ZrTa2Ru6In3 (Cmmm)

ZrTa2Ru6In3 was derived from TaRu2In (P4/mmm) by replacing 33.3% of the Ta by Zr in an ordered pattern.

Structure relaxed by r2SCAN in our DFT code. Also run on that structure: AM05 (VASP). Relaxed separately: PBEsol (our DFT code) and the machine-learned potential MACE-MPA-0.

Computing times, on virtual CPUs of a shared AMD EPYC server
Method | k-points | One run
r2SCAN (our DFT code) | 7×5×7 | 83 s on 1 CPU
PBEsol (our DFT code) | 7×5×7 | 49 s on 1 CPU
AM05 (VASP) | 7×5×7 | not given
r2SCAN+SOC (our DFT code) | 7×5×7 | 2 min on 2 CPUs
MACE-MPA-0 | n/a | under 1 s on 1 CPU
One run is the wall time to compute the 12-atom cell from scratch, at fixed geometry with those k-points, plus any analysis of its bands, orbitals and charges, which differs between methods.

The density of states is a broadened average over interpolated bands, and can be 20% or more from the value at the Fermi level itself.

The crystal is orthorhombic (Cmmm). Its primitive cell in extended XYZ format, in Å:
12
Lattice="-3.199 -3.199 0 0 0 -6.3698 6.3993 -3.2003 0" pbc="T T T"
Ru 0 0 -4.838
Ru 3.17 -3.17 -4.86
Ru 0.031 -3.23 -4.86
Ru 0 0 -1.531
Ru 3.17 -3.17 -1.51
Ru 0.031 -3.23 -1.51
In -1.6 -1.6 -3.185
In 1.608 -4.807 -3.185
In 1.592 -1.592 -3.185
Zr -1.6 -1.6 0
Ta 1.597 -4.796 0
Ta 1.603 -1.603 0

Property | r2SCAN | PBEsol | MACE-MPA-0 | AM05
Formation energy (eV/atom) | −0.446 | −0.348 | −0.335 | n/a
Volume per atom (Å³) | 16.30 | 16.03 | 16.67 | n/a
Bulk modulus (GPa) | n/a | 215 | 188 | n/a
Density of states within 0.4 eV of E_F (states/eV per atom) | 0.20 | 0.25 | n/a | 0.26
Shear modulus (GPa) | n/a | 105 | 90 | n/a
Debye temperature from elasticity (K) | n/a | 387 | 362 | n/a

It has no band gap in r2SCAN, and the states at the Fermi level are mainly Ru d.

At 0 K, r2SCAN finds no imaginary vibration at the zone centre. Its r2SCAN energy of mixing from TaRu2In and ZrRu2In in the P4/mmm structure is −24 meV/atom.